Tetragonal Mg4LaCd from first principles

This crystal was derived from Mg4ScAg (P4/mmm) by replacing Sc by La, then replacing Ag by Cd.

Method
Structure relaxed by r2SCAN in our DFT code. Relaxed separately: the hybrid HSE06 (our DFT code) and PBEsol (our DFT code).

Computing times, on virtual CPUs of a shared AMD EPYC server
Method | k-points | One run
r2SCAN (our DFT code) | 11×11×3 | 35 s on 1 CPU
r2SCAN (VASP) | 11×11×3 | not given
PBEsol (our DFT code) | 11×11×3 | 20 s on 1 CPU
r2SCAN+rVV10 (VASP) | 11×11×3 | not given
r2SCAN-L (VASP) | 11×11×3 | not given
HSE06 (our DFT code) | 9×9×3 | 45 s on 4 CPUs
HISS (our DFT code) | 9×9×3 | 51 s on 4 CPUs
One run is the wall time to compute the 6-atom cell from scratch, at fixed geometry with those k-points, plus any analysis of its bands, orbitals and charges, which differs between methods.

HSE06 tends to make a metal's bands too wide and its moments too large, so a GGA is often nearer to measurement. The density of states is a broadened average over interpolated bands, and can be 20% or more from the value at the Fermi level itself.

Structure
data_Mg4LaCd
_symmetry_space_group_name_H-M 'P4/mmm'
_symmetry_Int_Tables_number 123
_cell_length_a 3.542
_cell_length_b 3.542
_cell_length_c 11.797
_cell_angle_alpha 90
_cell_angle_beta 90
_cell_angle_gamma 90
loop_
_atom_site_label
_atom_site_fract_x
_atom_site_fract_y
_atom_site_fract_z
Mg1 0 0 0.359
Mg2 0.5 0.5 0.2049
La1 0 0 0
Cd1 0.5 0.5 0.5

Properties
Property | Method and value
Formation energy (eV/atom) | r2SCAN gives −0.091, HSE06 gives −0.103, PBEsol gives −0.083
Volume per atom (Å³) | r2SCAN gives 24.67, HSE06 gives 24.95, PBEsol gives 24.07
Bulk modulus (GPa) | HSE06 gives 38, PBEsol gives 40
Density of states at E_F (states/eV per atom) | r2SCAN gives 0.43, HSE06 gives 0.41, PBEsol gives 0.50
Highest phonon at Γ (cm⁻¹) | r2SCAN gives 234, HSE06 gives 226, PBEsol gives 233

It has no band gap in r2SCAN. It has none in HSE06 or HISS either. With 14×14×4 k-points in place of 11×11×3, r2SCAN gives a density of states at E_F of 0.47 states/eV per atom.

Stability
At 0 K, r2SCAN finds no imaginary vibration at the zone centre, though the machine-learned potential MACE-MPA-0 finds a vibration that is very soft or unstable.